Relaxed structures: Sr3Pt8Zn

One point defect at a time was put into Sr3Pt8Zn: Sr vacancy (next to 12 Pt and 4 Sr); Pt vacancy (site 1 of 4); Pt vacancy (site 2 of 4). The perfect cell has 36 atoms. Its lattice was held, and the atoms relaxed.

Sr3Pt8Zn (Cm), relaxed in r2SCAN:
{"group": "Cm", "cell": {"a": 9.468, "b": 5.466, "c": 9.437, "beta": 109.54}, "sites": [["Pt", "2a", 0.0651, 0.5, 0.1908], ["Pt", "2a", 0.0658, 0, 0.7001], ["Pt", "2a", 0.3138, 0, 0.9426], ["Pt", "2a", 0.3155, 0.5, 0.4465], ["Pt", "4b", 0.3129, 0.2524, 0.1909], ["Pt", "4b", 0.3168, 0.2511, 0.7004], ["Sr", "2a", 0.0108, 0.5, 0.5332], ["Sr", "2a", 0.1282, 0, 0.3844], ["Sr", "2a", 0.4996, 0.5, 0.9979], ["Zn", "2a", 0.1425, 0.5, 0.9237]]}

Sr3Pt8Zn (Cm), relaxed in PBEsol:
{"group": "Cm", "cell": {"a": 9.382, "b": 5.416, "c": 9.364, "beta": 109.51}, "sites": [["Pt", "2a", 0.1839, 0, 0.5519], ["Pt", "2a", 0.1852, 0.5, 0.0548], ["Pt", "2a", 0.4334, 0.5, 0.2977], ["Pt", "2a", 0.4342, 0, 0.8077], ["Pt", "4b", 0.1824, 0.2489, 0.2975], ["Pt", "4b", 0.1869, 0.2472, 0.8077], ["Sr", "2a", 0.3714, 0.5, 0.6142], ["Sr", "2a", 0.4902, 0, 0.4701], ["Sr", "2a", 0.4997, 0.5, 0.9993], ["Zn", "2a", 0.363, 0, 0.092]]}

A neutral Sr vacancy (next to 12 Pt and 4 Sr) in Sr3Pt8Zn (Cm), 36-atom cell, relaxed in r2SCAN:
35
Lattice="2.733 1.5779 8.894 -8.1991 -4.7338 0 8.1991 -4.7338 0" pbc="T T T"
Pt -5.413 -3.184 0.447
Pt -0.004 -3.158 0.404
Pt 5.468 -3.096 0.447
Zn -5.075 -6.086 0.927
Zn -0.415 -6.352 1.215
Zn -2.975 -1.917 1.215
Pt -1.402 -3.965 2.484
Pt 1.361 -8.638 2.637
Pt -2.792 -6.294 2.592
Pt 2.849 -6.319 2.636
Pt -4.114 -4.005 2.592
Pt 1.352 -4.012 2.587
Pt 4.131 -3.97 2.637
Pt 6.884 -3.841 2.636
Pt -0.065 -1.557 2.587
Sr 2.485 -1.721 4.274
Sr 0.001 -6.021 4.387
Sr -2.481 -1.722 4.387
Pt -2.779 -4.76 4.876
Pt 2.792 -4.773 4.885
Pt 8.195 -4.664 4.885
Sr -5.455 -3.16 5.419
Sr 5.468 -3.144 5.419
Pt 2.795 -3.182 7.114
Pt 4.1 -0.789 7.14
Pt 1.375 -0.722 7.114
Pt -1.419 -5.522 7.189
Pt 1.45 -5.525 7.173
Pt 4.131 -5.53 7.157
Pt 6.872 -5.449 7.173
Pt -2.759 -3.202 7.189
Pt 8.208 -3.125 7.157
Sr 0.071 -3.115 8.493
Sr 5.437 -3.155 8.887
Sr 2.719 1.553 8.887

A neutral Sr vacancy (next to 12 Pt and 4 Sr) in Sr3Pt8Zn (Cm), 36-atom cell, relaxed in PBEsol:
35
Lattice="2.7082 1.5636 8.8261 -8.1246 -4.6908 0 8.1246 -4.6908 0" pbc="T T T"
Pt -5.387 -3.145 0.446
Pt -0.005 -3.13 0.417
Pt 5.416 -3.093 0.446
Zn 2.96 -1.418 0.996
Zn -0.275 -6.272 1.112
Zn -2.861 -1.793 1.112
Pt -1.379 -3.923 2.504
Pt 1.351 -8.57 2.613
Pt 2.797 -6.256 2.612
Pt -2.744 -6.235 2.572
Pt -4.063 -3.949 2.572
Pt 1.357 -3.945 2.572
Pt 4.087 -3.926 2.613
Pt 6.814 -3.831 2.612
Pt -0.03 -1.543 2.572
Sr 0.004 -6.001 4.32
Sr -2.487 -1.687 4.32
Sr 2.495 -1.687 4.271
Pt -2.745 -4.712 4.838
Pt 2.755 -4.719 4.851
Pt 8.124 -4.636 4.851
Sr -5.409 -3.129 5.381
Sr 5.419 -3.12 5.381
Pt -1.397 -5.472 7.116
Pt 1.409 -5.474 7.114
Pt 4.073 -5.476 7.109
Pt 6.797 -5.424 7.114
Pt -2.729 -3.164 7.116
Pt 2.742 -3.156 7.083
Pt 8.127 -3.116 7.109
Pt 4.064 -0.781 7.091
Pt 1.346 -0.738 7.083
Sr 0.029 -3.11 8.513
Sr 5.393 -3.125 8.806
Sr 2.698 1.542 8.806

A neutral Pt vacancy (site 1 of 4) in Sr3Pt8Zn (Cm), 36-atom cell, relaxed in r2SCAN (doubtful: a reported test of magnetic order or of stability may not show what is said of it):
35
Lattice="2.733 1.5779 8.894 -8.1991 -4.7338 0 8.1991 -4.7338 0" pbc="T T T"
Sr -2.242 -4.45 0.099
Sr 2.279 -4.465 0.075
Sr 0.006 -0.528 0.075
Pt 2.723 -7.882 0.482
Pt 5.468 -3.169 0.482
Zn -4.794 -5.924 0.735
Zn 0.013 -7.046 0.774
Zn 4.837 -5.934 0.774
Pt 1.329 -8.657 2.62
Pt -2.747 -6.286 2.607
Pt 2.76 -6.294 2.61
Pt -4.085 -3.97 2.607
Pt 4.099 -3.989 2.62
Pt 6.861 -3.931 2.61
Pt -1.312 -3.913 2.806
Pt 1.321 -3.931 2.806
Pt -0.011 -1.624 2.806
Sr 2.74 -1.574 4.072
Sr -0.004 -6.323 4.187
Sr 5.455 -6.309 4.187
Pt 2.764 -4.828 4.905
Pt -2.71 -4.72 4.899
Pt 8.133 -4.66 4.905
Sr 2.729 -7.869 5.471
Sr 5.482 -3.17 5.471
Sr -0.034 -3.175 5.585
Pt 2.735 -3.126 6.973
Pt 1.393 -0.802 6.973
Pt 4.053 -0.816 6.951
Pt -1.399 -5.503 7.231
Pt 1.402 -5.531 7.233
Pt 4.061 -5.527 7.222
Pt 6.843 -5.488 7.233
Pt -2.732 -3.194 7.231
Pt 8.176 -3.187 7.222

A neutral Pt vacancy (site 1 of 4) in Sr3Pt8Zn (Cm), 36-atom cell, relaxed in PBEsol (doubtful: a reported test of magnetic order or of stability may not show what is said of it):
35
Lattice="2.7082 1.5636 8.8261 -8.1246 -4.6908 0 8.1246 -4.6908 0" pbc="T T T"
Sr 2.32 -4.462 0.051
Sr -2.29 -4.449 0.07
Sr 0.004 -0.45 0.051
Pt 2.696 -7.808 0.473
Pt 5.419 -3.143 0.473
Zn 0.011 -6.891 0.826
Zn -4.831 -5.916 0.779
Zn 4.87 -5.926 0.826
Pt 1.323 -8.594 2.6
Pt -2.71 -6.231 2.588
Pt 2.716 -6.237 2.593
Pt -4.043 -3.922 2.588
Pt 4.051 -3.939 2.6
Pt 6.79 -3.911 2.593
Pt -1.306 -3.881 2.759
Pt 1.308 -3.897 2.76
Pt -0.013 -1.609 2.76
Sr 2.715 -1.559 4.062
Sr -0.004 -6.267 4.17
Sr 5.404 -6.252 4.17
Pt 2.731 -4.77 4.864
Pt -2.683 -4.676 4.858
Pt 8.067 -4.631 4.864
Sr 2.705 -7.802 5.419
Sr 5.429 -3.138 5.419
Sr -0.024 -3.141 5.518
Pt 2.712 -3.099 6.939
Pt 1.381 -0.792 6.939
Pt 4.025 -0.803 6.916
Pt -1.379 -5.45 7.165
Pt 1.389 -5.479 7.17
Pt 4.028 -5.476 7.154
Pt 6.782 -5.439 7.17
Pt -2.701 -3.16 7.165
Pt 8.104 -3.155 7.154

A neutral Pt vacancy (site 2 of 4) in Sr3Pt8Zn (Cm), 36-atom cell, relaxed in r2SCAN:
35
Lattice="2.733 1.5779 8.894 -8.1991 -4.7338 0 8.1991 -4.7338 0" pbc="T T T"
Sr -2.729 -4.726 0.028
Sr 2.742 -4.734 0.028
Pt -5.507 -3.18 0.515
Pt 0.039 -3.196 0.506
Pt 5.451 -3.102 0.506
Zn 0.014 -6.31 0.637
Zn 2.742 -1.566 0.637
Zn -2.716 -1.568 0.817
Pt -6.874 -3.969 2.638
Pt 6.849 -3.969 2.624
Pt -0.012 -1.552 2.624
Pt -2.74 -6.308 2.678
Pt 2.74 -6.315 2.676
Pt 1.367 -3.952 2.678
Pt 4.103 -3.951 2.673
Pt -4.099 -3.937 2.676
Pt -1.37 -3.939 2.673
Sr -0.003 -6.317 4.13
Sr 2.727 -1.577 4.13
Sr -2.73 -1.576 4.174
Pt -2.726 -4.741 4.917
Pt 2.73 -4.724 4.917
Sr -5.524 -3.189 5.462
Sr 5.522 -3.184 5.477
Sr 0.003 -3.093 5.477
Pt -1.372 -5.508 7.179
Pt 1.371 -5.513 7.169
Pt 4.089 -5.525 7.172
Pt -2.74 -3.164 7.172
Pt 2.744 -3.168 7.179
Pt 4.11 -0.79 7.169
Pt 8.199 -3.194 7.251
Pt -1.329 -0.767 7.292
Pt 1.334 -0.771 7.251
Sr 2.727 1.574 8.88

A neutral Pt vacancy (site 2 of 4) in Sr3Pt8Zn (Cm), 36-atom cell, relaxed in PBEsol:
35
Lattice="2.7082 1.5636 8.8261 -8.1246 -4.6908 0 8.1246 -4.6908 0" pbc="T T T"
Sr -2.702 -4.689 0.004
Sr 2.713 -4.686 0.004
Pt 0.031 -3.159 0.48
Pt -5.447 -3.145 0.486
Pt 5.404 -3.084 0.48
Zn 0.021 -6.26 0.785
Zn 2.714 -1.542 0.785
Zn -2.704 -1.561 0.9
Pt -2.715 -6.251 2.638
Pt 2.712 -6.256 2.637
Pt -6.807 -3.93 2.592
Pt -4.061 -3.905 2.637
Pt -1.357 -3.905 2.636
Pt 1.354 -3.916 2.638
Pt 4.064 -3.914 2.636
Pt 6.791 -3.927 2.587
Pt -0.006 -1.537 2.587
Sr -0.002 -6.263 4.131
Sr 2.7 -1.562 4.131
Sr -2.701 -1.559 4.161
Pt -2.701 -4.698 4.868
Pt 2.706 -4.681 4.868
Sr -5.467 -3.156 5.41
Sr 5.467 -3.154 5.425
Sr 0.002 -3.07 5.425
Pt -1.363 -5.458 7.117
Pt 1.361 -5.463 7.103
Pt 4.049 -5.472 7.108
Pt -2.714 -3.139 7.108
Pt 2.716 -3.143 7.117
Pt 4.074 -0.78 7.103
Pt 8.123 -3.166 7.177
Pt -1.317 -0.76 7.214
Pt 1.32 -0.764 7.177
Sr -5.424 -3.131 8.789
